Relaxed structures: Fe3Al

Biaxial strain was applied to Fe3Al in the (001) plane. Positive strain is tensile. The atoms and the rest of the lattice relaxed, so that the only stress is the imposed one.

Fe3Al (I4/mmm), spin-polarized, relaxed in PBEsol (VASP):
{"group": "I4/mmm", "cell": {"a": 3.987, "c": 11.397}, "sites": [["Al", "4e", 0, 0, 0.3733], ["Fe", "4c", 0, 0.5, 0], ["Fe", "4d", 0, 0.5, 0.25], ["Fe", "4e", 0, 0, 0.1251]]}

Fe3Al (I4/mmm), -1% biaxial strain in the (001) plane, spin-polarized, relaxed in PBEsol (VASP):
{"group": "I4/mmm", "cell": {"a": 3.948, "c": 11.587}, "sites": [["Al", "4e", 0, 0, 0.3736], ["Fe", "4c", 0, 0.5, 0], ["Fe", "4d", 0, 0.5, 0.25], ["Fe", "4e", 0, 0, 0.125]]}

Fe3Al (I4/mmm), -2% biaxial strain in the (001) plane, spin-polarized, relaxed in PBEsol (VASP):
{"group": "I4/mmm", "cell": {"a": 3.908, "c": 11.886}, "sites": [["Al", "4e", 0, 0, 0.3739], ["Fe", "4c", 0, 0.5, 0], ["Fe", "4d", 0, 0.5, 0.25], ["Fe", "4e", 0, 0, 0.1248]]}

Fe3Al (I4/mmm), -3% biaxial strain in the (001) plane, spin-polarized, relaxed in PBEsol (VASP):
{"group": "I4/mmm", "cell": {"a": 3.868, "c": 12.144}, "sites": [["Al", "4e", 0, 0, 0.3742], ["Fe", "4c", 0, 0.5, 0], ["Fe", "4d", 0, 0.5, 0.25], ["Fe", "4e", 0, 0, 0.1248]]}

Fe3Al (I4/mmm), -3% biaxial strain in the (001) plane, other dimensions held, spin-polarized, relaxed in PBEsol (VASP):
{"group": "I4/mmm", "cell": {"a": 3.868, "c": 11.397}, "sites": [["Al", "4e", 0, 0, 0.3738], ["Fe", "4c", 0, 0.5, 0], ["Fe", "4d", 0, 0.5, 0.25], ["Fe", "4e", 0, 0, 0.1249]]}
